Relaxed structures: Sc3RuGaAl2Ge2

In Sc3RuGaAl2Ge2, every Ru atom was replaced by Cu or Ir. Each began in the structure of Sc3RuGaAl2Ge2, and the atoms and the lattice relaxed within its symmetry.

Sc3RuGaAl2Ge2 (Amm2), relaxed in PBEsol (our DFT code):
{"group": "Amm2", "cell": {"a": 4.052, "b": 11.425, "c": 6.632}, "sites": [["Al", "4e", 0.5, 0.1165, 0.7001], ["Ga", "2b", 0.5, 0, 0.343], ["Ge", "4e", 0.5, 0.168, 0.0803], ["Ru", "2a", 0, 0, 0.585], ["Sc", "2a", 0, 0, 0.0013], ["Sc", "4d", 0, 0.209, 0.3714]]}

Sc3RuGaAl2Ge2 (Amm2), relaxed in LDA (GPAW):
{"group": "Amm2", "cell": {"a": 4.007, "b": 11.334, "c": 6.581}, "sites": [["Al", "4e", 0.5, 0.1169, 0.7009], ["Ga", "2b", 0.5, 0, 0.342], ["Ge", "4e", 0.5, 0.1683, 0.0801], ["Ru", "2a", 0, 0, 0.5845], ["Sc", "2a", 0, 0, 0.0011], ["Sc", "4d", 0, 0.2085, 0.3716]]}

Sc3CuGaAl2Ge2 (Amm2), relaxed in PBEsol (our DFT code):
{"group": "Amm2", "cell": {"a": 3.904, "b": 11.498, "c": 6.748}, "sites": [["Al", "4e", 0.5, 0.1189, 0.7026], ["Cu", "2a", 0, 0, 0.5868], ["Ga", "2b", 0.5, 0, 0.3458], ["Ge", "4e", 0.5, 0.1687, 0.0787], ["Sc", "2a", 0, 0, 0.9859], ["Sc", "4d", 0, 0.1999, 0.3758]]}

Sc3IrGaAl2Ge2 (Amm2), relaxed in PBEsol (our DFT code):
{"group": "Amm2", "cell": {"a": 4.037, "b": 11.454, "c": 6.643}, "sites": [["Al", "4e", 0.5, 0.1179, 0.7006], ["Ga", "2b", 0.5, 0, 0.3397], ["Ge", "4e", 0.5, 0.168, 0.0803], ["Ir", "2a", 0, 0, 0.5865], ["Sc", "2a", 0, 0, 0.9973], ["Sc", "4d", 0, 0.2064, 0.3737]]}

Sc3IrGaAl2Ge2 (Amm2), relaxed in LDA (GPAW):
{"group": "Amm2", "cell": {"a": 3.996, "b": 11.361, "c": 6.595}, "sites": [["Al", "4e", 0.5, 0.1181, 0.7014], ["Ga", "2b", 0.5, 0, 0.3389], ["Ge", "4e", 0.5, 0.1682, 0.08], ["Ir", "2a", 0, 0, 0.5866], ["Sc", "2a", 0, 0, 0.9976], ["Sc", "4d", 0, 0.2063, 0.3734]]}
